Relaxed structures: BaSrNb4O12

Biaxial strain was applied to BaSrNb4O12 in the (100) plane. Positive strain is tensile. Indices refer to the conventional cell of the ordered crystal (P2/m). The atoms and the rest of the lattice relaxed, so that the only stress is the imposed one.

BaSrNb4O12 (P2/m), -2.4% biaxial strain in the (100) plane, relaxed in r2SCAN (VASP):
{"group": "P2/m", "cell": {"a": 6.207, "b": 3.781, "c": 10.247, "beta": 90.63}, "sites": [["Ba", "1g", 0.5, 0, 0.5], ["Nb", "2n", 0.0486, 0.5, 0.6564], ["Nb", "2n", 0.4482, 0.5, 0.1511], ["O", "2m", 0.1119, 0, 0.6547], ["O", "2m", 0.381, 0, 0.152], ["O", "2n", 0.0952, 0.5, 0.1846], ["O", "2n", 0.1912, 0.5, 0.4545], ["O", "2n", 0.3054, 0.5, 0.9545], ["O", "2n", 0.3979, 0.5, 0.6923], ["Sr", "1a", 0, 0, 0]]}

BaSrNb4O12 (P2/m), -2.4% biaxial strain in the (100) plane, relaxed in PBEsol (Quantum ESPRESSO):
{"group": "P2/m", "cell": {"a": 6.151, "b": 3.777, "c": 10.226, "beta": 90.66}, "sites": [["Ba", "1g", 0.5, 0, 0.5], ["Nb", "2n", 0.0508, 0.5, 0.6553], ["Nb", "2n", 0.4455, 0.5, 0.1499], ["O", "2m", 0.1133, 0, 0.6538], ["O", "2m", 0.3789, 0, 0.1503], ["O", "2n", 0.0944, 0.5, 0.1849], ["O", "2n", 0.1926, 0.5, 0.4556], ["O", "2n", 0.3035, 0.5, 0.955], ["O", "2n", 0.3989, 0.5, 0.6926], ["Sr", "1a", 0, 0, 0]]}

BaSrNb4O12 (P2/m), -1.2% biaxial strain in the (100) plane, relaxed in r2SCAN (VASP):
{"group": "P2/m", "cell": {"a": 6.114, "b": 3.827, "c": 10.373, "beta": 90.69}, "sites": [["Ba", "1g", 0.5, 0, 0.5], ["Nb", "2n", 0.0473, 0.5, 0.6548], ["Nb", "2n", 0.45, 0.5, 0.1497], ["O", "2m", 0.1038, 0, 0.6526], ["O", "2m", 0.3897, 0, 0.1475], ["O", "2n", 0.1007, 0.5, 0.1885], ["O", "2n", 0.1943, 0.5, 0.4572], ["O", "2n", 0.3009, 0.5, 0.9562], ["O", "2n", 0.3956, 0.5, 0.6943], ["Sr", "1a", 0, 0, 0]]}

BaSrNb4O12 (P2/m), -1.2% biaxial strain in the (100) plane, relaxed in PBEsol (Quantum ESPRESSO):
{"group": "P2/m", "cell": {"a": 6.058, "b": 3.823, "c": 10.352, "beta": 90.72}, "sites": [["Ba", "1g", 0.5, 0, 0.5], ["Nb", "2n", 0.0498, 0.5, 0.6537], ["Nb", "2n", 0.4472, 0.5, 0.1485], ["O", "2m", 0.1051, 0, 0.6516], ["O", "2m", 0.3878, 0, 0.1458], ["O", "2n", 0.0999, 0.5, 0.1889], ["O", "2n", 0.1957, 0.5, 0.4583], ["O", "2n", 0.2988, 0.5, 0.9567], ["O", "2n", 0.3968, 0.5, 0.6945], ["Sr", "1a", 0, 0, 0]]}

BaSrNb4O12 (P2/m), +1.2% biaxial strain in the (100) plane, relaxed in r2SCAN (VASP):
{"group": "P2/m", "cell": {"a": 5.945, "b": 3.92, "c": 10.625, "beta": 90.66}, "sites": [["Ba", "1g", 0.5, 0, 0.5], ["Nb", "2n", 0.0436, 0.5, 0.6514], ["Nb", "2n", 0.4539, 0.5, 0.1471], ["O", "2m", 0.0869, 0, 0.6481], ["O", "2m", 0.4064, 0, 0.1423], ["O", "2n", 0.1104, 0.5, 0.1955], ["O", "2n", 0.2009, 0.5, 0.4624], ["O", "2n", 0.2927, 0.5, 0.9607], ["O", "2n", 0.3889, 0.5, 0.6991], ["Sr", "1a", 0, 0, 0]]}

BaSrNb4O12 (P2/m), +1.2% biaxial strain in the (100) plane, relaxed in PBEsol (Quantum ESPRESSO):
{"group": "P2/m", "cell": {"a": 5.891, "b": 3.916, "c": 10.603, "beta": 90.67}, "sites": [["Ba", "1g", 0.5, 0, 0.5], ["Nb", "2n", 0.0464, 0.5, 0.6502], ["Nb", "2n", 0.451, 0.5, 0.1459], ["O", "2m", 0.0879, 0, 0.647], ["O", "2m", 0.405, 0, 0.1407], ["O", "2n", 0.1094, 0.5, 0.196], ["O", "2n", 0.2025, 0.5, 0.4636], ["O", "2n", 0.2904, 0.5, 0.9614], ["O", "2n", 0.3906, 0.5, 0.6994], ["Sr", "1a", 0, 0, 0]]}

BaSrNb4O12 (P2/m), +2.4% biaxial strain in the (100) plane, relaxed in r2SCAN (VASP):
{"group": "P2/m", "cell": {"a": 5.868, "b": 3.966, "c": 10.751, "beta": 90.64}, "sites": [["Ba", "1g", 0.5, 0, 0.5], ["Nb", "2n", 0.0412, 0.5, 0.6499], ["Nb", "2n", 0.4563, 0.5, 0.1459], ["O", "2m", 0.0787, 0, 0.6461], ["O", "2m", 0.4141, 0, 0.1406], ["O", "2n", 0.115, 0.5, 0.1986], ["O", "2n", 0.2043, 0.5, 0.4649], ["O", "2n", 0.2889, 0.5, 0.9632], ["O", "2n", 0.385, 0.5, 0.7016], ["Sr", "1a", 0, 0, 0]]}

BaSrNb4O12 (P2/m), +2.4% biaxial strain in the (100) plane, relaxed in PBEsol (Quantum ESPRESSO):
{"group": "P2/m", "cell": {"a": 5.817, "b": 3.963, "c": 10.729, "beta": 90.67}, "sites": [["Ba", "1g", 0.5, 0, 0.5], ["Nb", "2n", 0.0441, 0.5, 0.6488], ["Nb", "2n", 0.4532, 0.5, 0.1447], ["O", "2m", 0.0797, 0, 0.6452], ["O", "2m", 0.4126, 0, 0.139], ["O", "2n", 0.1136, 0.5, 0.199], ["O", "2n", 0.2058, 0.5, 0.4659], ["O", "2n", 0.2866, 0.5, 0.9637], ["O", "2n", 0.3869, 0.5, 0.7018], ["Sr", "1a", 0, 0, 0]]}

BaSrNb4O12 (P2/m), +2.4% biaxial strain in the (100) plane, other dimensions held, relaxed in r2SCAN (VASP):
{"group": "P2/m", "cell": {"a": 6.028, "b": 3.966, "c": 10.751, "beta": 90.68}, "sites": [["Ba", "1g", 0.5, 0, 0.5], ["Nb", "2n", 0.0394, 0.5, 0.6508], ["Nb", "2n", 0.4583, 0.5, 0.1468], ["O", "2m", 0.081, 0, 0.6475], ["O", "2m", 0.4129, 0, 0.1423], ["O", "2n", 0.1182, 0.5, 0.1995], ["O", "2n", 0.2001, 0.5, 0.4639], ["O", "2n", 0.294, 0.5, 0.9624], ["O", "2n", 0.3815, 0.5, 0.7026], ["Sr", "1a", 0, 0, 0]]}

BaSrNb4O12 (P2/m), +2.4% biaxial strain in the (100) plane, other dimensions held, relaxed in PBEsol (Quantum ESPRESSO):
{"group": "P2/m", "cell": {"a": 5.972, "b": 3.963, "c": 10.729, "beta": 90.72}, "sites": [["Ba", "1g", 0.5, 0, 0.5], ["Nb", "2n", 0.0424, 0.5, 0.6495], ["Nb", "2n", 0.4551, 0.5, 0.1455], ["O", "2m", 0.0816, 0, 0.6465], ["O", "2m", 0.4117, 0, 0.1408], ["O", "2n", 0.1178, 0.5, 0.2002], ["O", "2n", 0.2017, 0.5, 0.4653], ["O", "2n", 0.2917, 0.5, 0.9632], ["O", "2n", 0.3824, 0.5, 0.7031], ["Sr", "1a", 0, 0, 0]]}
